Trigonal SnBiSbTe4 from first principles

The starting structure is that of SnSb2Te4 (R-3m), with 1/2 of the Sb replaced by Bi in one ordered arrangement.

How was it computed?
Structure relaxed by r2SCAN+rVV10 in our DFT code. Also run on that structure: the hybrid HSE06 (VASP). Relaxed separately: rVV10 (our DFT code).

Computing times, on virtual CPUs of a shared Intel Xeon (Granite Rapids) server
Method | k-points | One run
r2SCAN+rVV10 (our DFT code) | 6×6×1 | 48 s on 6 CPUs
r2SCAN+rVV10 (VASP) | 6×6×1 | not given
rVV10 (our DFT code) | 6×6×1 | 53 s on 4 CPUs
LAK (VASP) | 6×6×1 | not given
HSE06 (VASP) | 4×4×1 | not given
One run is the wall time to compute the 14-atom cell from scratch, at fixed geometry with those k-points, plus any analysis of its bands, orbitals and charges, which differs between methods.

Spin-orbit coupling is left out of the properties listed below, though the crystal holds Bi, Sb and Te.

Where are the atoms?
The crystal is trigonal (R-3m). Its primitive cell in fractional coordinates:
a, b, c = 4.372, 4.372, 28.327 Å; α, β, γ = 94.43°, 94.43°, 60°
Sn 0.7513 0.7513 0.2539
Sn 0.2487 0.2487 0.7461
Sb 0.5369 0.5369 0.6107
Sb 0.4631 0.4631 0.3893
Te 0.1842 0.1842 0.5527
Te 0.8158 0.8158 0.4473
Te 0.1066 0.1066 0.3198
Te 0.8934 0.8934 0.6802
Te 0.6845 0.6845 0.0535
Te 0.3155 0.3155 0.9465
Te 0.6041 0.6041 0.8123
Te 0.3959 0.3959 0.1877
Bi 0.0381 0.0381 0.1143
Bi 0.9619 0.9619 0.8857

What does the calculation predict?
Property | r2SCAN+rVV10 | HSE06 | rVV10
Band gap (eV) | 0.54 | 0.64 | 0.23
Formation energy (eV/atom) | −0.226 | n/a | −0.214
Volume per atom (Å³) | 33.36 | n/a | 34.79
Harmonic-mean electron mass (m_e) | 0.156 | n/a | n/a
Harmonic-mean hole mass (m_e) | 0.15 | n/a | n/a

In r2SCAN+rVV10 the gap is direct; the valence edge is mainly Te p; the conduction edge is mainly Sb p, Te s and Bi p.